Relaxed structures: Na3Sb

In Na3Sb, every Na atom was replaced by Li or K. Each began in the structure of Na3Sb, and the atoms and the lattice relaxed within its symmetry.

Na3Sb (P63/mmc), relaxed in PBEsol (VASP):
{"group": "P6_3/mmc", "cell": {"a": 5.318, "c": 9.463}, "sites": [["Na", "2b", 0, 0, 0.25], ["Na", "4f", "1/3", "2/3", 0.5826], ["Sb", "2c", "1/3", "2/3", 0.25]]}

Na3Sb (P63/mmc), relaxed in PBE (Quantum ESPRESSO):
{"group": "P6_3/mmc", "cell": {"a": 5.374, "c": 9.556}, "sites": [["Na", "2b", 0, 0, 0.25], ["Na", "4f", "1/3", "2/3", 0.5824], ["Sb", "2c", "1/3", "2/3", 0.25]]}
